MgAuP (P4/nmm)

MgAuP was modelled from MgCuP (P4/nmm) by replacing Cu by Au.

Structure relaxed by r2SCAN in the program VASP. Relaxed separately: PBEsol (VASP), the machine-learned potential PET-MAD-S 1.6 and TM (VASP).

Computing times, on virtual CPUs of a shared Intel Xeon server
Method | k-points | One run
r2SCAN (VASP) | 9×9×5 | not given
r2SCAN (GPAW) | 9×9×5 | 3.8 min on 2 CPUs
PBEsol (VASP) | 9×9×5 | not given
TPSS (VASP) | 9×9×5 | not given
TM (VASP) | 9×9×5 | not given
HSE06 (VASP) | 10×10×6 | not given
PET-MAD-S 1.6 | n/a | under 1 s on 1 CPU
One run is the wall time to compute the 6-atom cell from scratch, at fixed geometry with those k-points, plus any analysis of its bands, orbitals and charges, which differs between methods. HSE06 (VASP) takes its exact exchange from every second k-point along each axis.

A machine-learned potential finds that this structure, once disturbed, distorts and gains at least 102 meV per atom. The formation energy's elemental references include orthorhombic P. TM is Tao and Mo's meta-GGA, which comes from an expansion of the density matrix. The density of states is a broadened average over interpolated bands, and can be 20% or more from the value at the Fermi level itself.

Method | Formation energy (eV/atom) | Volume per atom (Å³) | Density of states at E_F (states/eV per atom) | Highest phonon at Γ (cm⁻¹)
r2SCAN | −0.263 | 17.81 | 0.07 | n/a
PBEsol | −0.264 | 17.58 | 0.11 | 338
PET-MAD-S 1.6 | −0.305 | 18.14 | n/a | 364
TM | −0.219 | 17.37 | 0.09 | n/a

It has no band gap in r2SCAN. It has none in HSE06 either.

At 0 K, PBEsol finds it unstable, with imaginary vibration at the zone centre (down to 106i cm⁻¹).

Tetragonal, P4/nmm (No. 129, origin choice 1), with a = 4.070 Å, c = 6.453 Å
Mg 2c (1/2, 0, 0.325)
P 2c (0, 1/2, 0.280)
Au 2a (0, 0, 0)